Relaxed structures: IrCu2

In IrCu2, one Cu atom in 18 was replaced by Co, Pd or Ag. All runs used one cell of 27 atoms, in which the atoms and the lattice relaxed.

IrCu2 (P-3m1), relaxed in r2SCAN (VASP):
{"group": "P-3m1", "cell": {"a": 2.643, "c": 6.299}, "sites": [["Cu", "2d", "1/3", "2/3", 0.6577], ["Ir", "1a", 0, 0, 0]]}

IrCu2 (P-3m1), relaxed in PBEsol (VASP):
{"group": "P-3m1", "cell": {"a": 2.63, "c": 6.275}, "sites": [["Cu", "2d", "1/3", "2/3", 0.3419], ["Ir", "1a", 0, 0, 0]]}

Co substituting for Cu in IrCu2 (P-3m1), 1 in 18, spin-polarized, relaxed in r2SCAN (VASP):
{"group": "R3m", "cell": {"a": 7.935, "c": 18.899}, "sites": [["Co", "3a", 0, 0, 0.0005], ["Cu", "3a", 0, 0, 0.3361], ["Cu", "3a", 0, 0, 0.6695], ["Cu", "9b", 0.221, 0.1105, 0.7753], ["Cu", "9b", 0.2214, 0.1107, 0.108], ["Cu", "9b", 0.2219, 0.4438, 0.1078], ["Cu", "18c", 0.0015, 0.3345, 0.3365], ["Ir", "9b", 0.1105, 0.5553, 0.5569], ["Ir", "9b", 0.1108, 0.2216, 0.5548], ["Ir", "9b", 0.1111, 0.2222, 0.2221]]}

Co substituting for Cu in IrCu2 (P-3m1), 1 in 18, spin-polarized, relaxed in PBEsol (VASP):
{"group": "R3m", "cell": {"a": 7.89, "c": 18.804}, "sites": [["Co", "3a", 0, 0, 0.9976], ["Cu", "3a", 0, 0, 0.3357], ["Cu", "3a", 0, 0, 0.6697], ["Cu", "9b", 0.2192, 0.1096, 0.1073], ["Cu", "9b", 0.2206, 0.1103, 0.776], ["Cu", "9b", 0.2222, 0.1111, 0.4411], ["Cu", "18c", 0.0011, 0.3343, 0.3366], ["Ir", "9b", 0.1097, 0.5549, 0.5583], ["Ir", "9b", 0.1106, 0.2211, 0.5548], ["Ir", "9b", 0.1111, 0.2222, 0.2216]]}

Pd substituting for Cu in IrCu2 (P-3m1), 1 in 18, relaxed in r2SCAN (VASP):
{"group": "R3m", "cell": {"a": 7.936, "c": 19.051}, "sites": [["Cu", "3a", 0, 0, 0.3358], ["Cu", "3a", 0, 0, 0.6693], ["Cu", "9b", 0.2188, 0.4376, 0.7763], ["Cu", "9b", 0.2217, 0.1109, 0.4411], ["Cu", "9b", 0.222, 0.111, 0.7749], ["Cu", "18c", 0.0034, 0.3335, 0.3361], ["Ir", "9b", 0.11, 0.555, 0.555], ["Ir", "9b", 0.1108, 0.2215, 0.5552], ["Ir", "9b", 0.1108, 0.5554, 0.8884], ["Pd", "3a", 0, 0, 0.0055]]}

Pd substituting for Cu in IrCu2 (P-3m1), 1 in 18, relaxed in PBEsol (VASP):
{"group": "R3m", "cell": {"a": 7.896, "c": 18.963}, "sites": [["Cu", "3a", 0, 0, 0.3357], ["Cu", "3a", 0, 0, 0.6693], ["Cu", "9b", 0.2193, 0.4386, 0.7763], ["Cu", "9b", 0.2219, 0.1109, 0.4412], ["Cu", "9b", 0.2219, 0.111, 0.7751], ["Cu", "18c", 0.0032, 0.3336, 0.336], ["Ir", "9b", 0.1101, 0.555, 0.5551], ["Ir", "9b", 0.1107, 0.2214, 0.5552], ["Ir", "9b", 0.1109, 0.5555, 0.8885], ["Pd", "3a", 0, 0, 0.0049]]}

Ag substituting for Cu in IrCu2 (P-3m1), 1 in 18, relaxed in r2SCAN (VASP):
{"group": "R3m", "cell": {"a": 7.953, "c": 19.067}, "sites": [["Ag", "3a", 0, 0, 0.0074], ["Cu", "3a", 0, 0, 0.3359], ["Cu", "3a", 0, 0, 0.6692], ["Cu", "9b", 0.2172, 0.4343, 0.777], ["Cu", "9b", 0.2219, 0.111, 0.4413], ["Cu", "9b", 0.2221, 0.4442, 0.4413], ["Cu", "18c", 0.0002, 0.3385, 0.0024], ["Ir", "9b", 0.1105, 0.5553, 0.554], ["Ir", "9b", 0.1111, 0.2221, 0.2219], ["Ir", "9b", 0.1111, 0.2222, 0.5554]]}

Ag substituting for Cu in IrCu2 (P-3m1), 1 in 18, relaxed in PBEsol (VASP):
{"group": "R3m", "cell": {"a": 7.911, "c": 18.987}, "sites": [["Ag", "3a", 0, 0, 0.0068], ["Cu", "3a", 0, 0, 0.3358], ["Cu", "3a", 0, 0, 0.6691], ["Cu", "9b", 0.2178, 0.4356, 0.777], ["Cu", "9b", 0.222, 0.111, 0.4415], ["Cu", "9b", 0.2221, 0.4443, 0.4415], ["Cu", "18c", 0.0001, 0.338, 0.0024], ["Ir", "9b", 0.1104, 0.5552, 0.5541], ["Ir", "9b", 0.1111, 0.2221, 0.5554], ["Ir", "9b", 0.1111, 0.2222, 0.222]]}
